Relaxed structures: CoPt2Ni

The amount of Fe in CoPt2Ni was varied, by putting it in place of one Co atom in cells of 32 and 16 atoms. In each cell the atoms and the lattice relaxed.

CoPt2Ni (Cmmm), spin-polarized, relaxed in PBEsol:
{"group": "Cmmm", "cell": {"a": 5.345, "b": 14.459, "c": 2.672}, "sites": [["Co", "4i", 0, 0.1242, 0], ["Ni", "4i", 0, 0.3743, 0], ["Pt", "4f", 0.25, 0.25, 0.5], ["Pt", "4h", 0.2498, 0, 0.5]]}

Fe substituting for Co in CoPt2Ni (Cmmm), 12.5% Fe, spin-polarized, relaxed in PBEsol:
32
Lattice="5.3413 -0.0012 5.3439 -5.3413 0.0012 5.3439 2.6722 -7.2508 0" pbc="T T T"
Pt 1.335 -7.248 1.337
Pt 1.334 -3.625 1.339
Pt 1.337 -0.002 1.337
Ni 0.001 -5.427 2.674
Co 2.672 -5.449 2.69
Co 0 -1.796 2.672
Ni 2.672 -1.83 2.673
Pt 6.676 -7.25 4.007
Pt -1.333 -3.624 4.005
Pt 1.336 -3.623 4.007
Pt 4.007 -3.624 4.007
Pt -4.004 -0.001 4.007
Pt -1.335 -0.004 4.007
Pt 1.336 -0.002 4.008
Fe -2.668 -5.45 5.344
Ni 0.012 -5.427 5.344
Co 2.671 -5.449 5.344
Ni 5.331 -5.425 5.344
Ni -2.67 -1.826 5.344
Co -0.001 -1.8 5.344
Ni 2.673 -1.826 5.344
Co 5.342 -1.798 5.344
Pt -1.333 -3.624 6.683
Pt 1.336 -3.623 6.68
Pt 4.007 -3.624 6.68
Pt -1.335 -0.004 6.681
Pt 1.336 -0.002 6.68
Ni 0.001 -5.427 8.014
Co 2.672 -5.449 7.998
Co 0 -1.796 8.016
Ni 2.672 -1.83 8.015
Pt 1.334 -3.625 9.349

Fe substituting for Co in CoPt2Ni (Cmmm), 25% Fe, spin-polarized, relaxed in PBEsol:
16
Lattice="0 0 -5.3507 -5.3505 0 0 -2.6752 7.25 0" pbc="T T T"
Pt -4.011 3.629 -4.01
Pt -1.34 3.629 -4.01
Pt -6.685 7.247 -4.012
Pt -4.016 7.247 -4.012
Co -5.35 1.802 -2.675
Ni -2.675 1.824 -2.675
Ni -5.35 5.415 -2.675
Co -2.675 5.458 -2.675
Pt -4.011 3.629 -1.341
Pt -1.34 3.629 -1.341
Pt -6.685 7.247 -1.339
Pt -4.016 7.247 -1.339
Fe -5.35 1.798 0
Ni -2.675 1.826 0
Ni -5.35 5.421 0
Co -2.675 5.454 0
